Relaxed structures: PbB2ZrO6

Hydrostatic pressure was applied to PbB2ZrO6. The atoms and the lattice relaxed at each pressure.

PbB2ZrO6 (R-3), relaxed in HSE06 (VASP):
{"group": "R-3", "cell": {"a": 5.068, "c": 16.815}, "sites": [["B", "6c", 0, 0, 0.2391], ["O", "18f", 0.0374, 0.4308, 0.9067], ["Pb", "3a", 0, 0, 0], ["Zr", "3b", 0, 0, 0.5]]}

PbB2ZrO6 (R-3), at 4 GPa, relaxed in HSE06 (VASP):
{"group": "R-3", "cell": {"a": 5.046, "c": 16.355}, "sites": [["B", "6c", 0, 0, 0.2406], ["O", "18f", 0.0371, 0.6063, 0.9081], ["Pb", "3a", 0, 0, 0], ["Zr", "3b", 0, 0, 0.5]]}

PbB2ZrO6 (R-3), at 4 GPa, relaxed in PBEsol (VASP):
{"group": "R-3", "cell": {"a": 5.058, "c": 16.045}, "sites": [["B", "6c", 0, 0, 0.2419], ["O", "18f", 0.0362, 0.4302, 0.9092], ["Pb", "3a", 0, 0, 0], ["Zr", "3b", 0, 0, 0.5]]}

PbB2ZrO6 (R-3), at 4 GPa, relaxed in r2SCAN (VASP):
{"group": "R-3", "cell": {"a": 5.068, "c": 16.164}, "sites": [["B", "6c", 0, 0, 0.2416], ["O", "18f", 0.0372, 0.605, 0.9089], ["Pb", "3a", 0, 0, 0], ["Zr", "3b", 0, 0, 0.5]]}

PbB2ZrO6 (R-3), at 4 GPa, relaxed in LDA (SIESTA):
{"group": "R-3", "cell": {"a": 5.043, "c": 15.737}, "sites": [["B", "6c", 0, 0, 0.2428], ["O", "18f", 0.035, 0.4327, 0.9101], ["Pb", "3a", 0, 0, 0], ["Zr", "3b", 0, 0, 0.5]]}

PbB2ZrO6 (R-3), at 8 GPa, relaxed in HSE06 (VASP):
{"group": "R-3", "cell": {"a": 5.031, "c": 15.94}, "sites": [["B", "6c", 0, 0, 0.242], ["O", "18f", 0.0369, 0.6055, 0.9093], ["Pb", "3a", 0, 0, 0], ["Zr", "3b", 0, 0, 0.5]]}

PbB2ZrO6 (R-3), at 8 GPa, relaxed in PBEsol (VASP):
{"group": "R-3", "cell": {"a": 5.045, "c": 15.627}, "sites": [["B", "6c", 0, 0, 0.2432], ["O", "18f", 0.0361, 0.6051, 0.9104], ["Pb", "3a", 0, 0, 0], ["Zr", "3b", 0, 0, 0.5]]}

PbB2ZrO6 (R-3), at 8 GPa, relaxed in r2SCAN (VASP):
{"group": "R-3", "cell": {"a": 5.054, "c": 15.759}, "sites": [["B", "6c", 0, 0, 0.2429], ["O", "18f", 0.0371, 0.4329, 0.9101], ["Pb", "3a", 0, 0, 0], ["Zr", "3b", 0, 0, 0.5]]}

PbB2ZrO6 (R-3), at 8 GPa, relaxed in LDA (SIESTA):
{"group": "R-3", "cell": {"a": 5.034, "c": 15.32}, "sites": [["B", "6c", 0, 0, 0.244], ["O", "18f", 0.035, 0.6011, 0.9113], ["Pb", "3a", 0, 0, 0], ["Zr", "3b", 0, 0, 0.5]]}

PbB2ZrO6 (R-3), at 12 GPa, relaxed in HSE06 (VASP):
{"group": "R-3", "cell": {"a": 5.019, "c": 15.57}, "sites": [["B", "6c", 0, 0, 0.2431], ["O", "18f", 0.0368, 0.4321, 0.9103], ["Pb", "3a", 0, 0, 0], ["Zr", "3b", 0, 0, 0.5]]}

PbB2ZrO6 (R-3), at 12 GPa, relaxed in PBEsol (VASP):
{"group": "R-3", "cell": {"a": 5.034, "c": 15.257}, "sites": [["B", "6c", 0, 0, 0.2442], ["O", "18f", 0.0361, 0.4318, 0.9114], ["Pb", "3a", 0, 0, 0], ["Zr", "3b", 0, 0, 0.5]]}

PbB2ZrO6 (R-3), at 12 GPa, relaxed in r2SCAN (VASP):
{"group": "R-3", "cell": {"a": 5.042, "c": 15.403}, "sites": [["B", "6c", 0, 0, 0.2439], ["O", "18f", 0.0371, 0.6037, 0.911], ["Pb", "3a", 0, 0, 0], ["Zr", "3b", 0, 0, 0.5]]}

PbB2ZrO6 (R-3), at 12 GPa, relaxed in LDA (SIESTA):
{"group": "R-3", "cell": {"a": 5.026, "c": 14.961}, "sites": [["B", "6c", 0, 0, 0.2449], ["O", "18f", 0.0353, 0.6006, 0.9121], ["Pb", "3a", 0, 0, 0], ["Zr", "3b", 0, 0, 0.5]]}
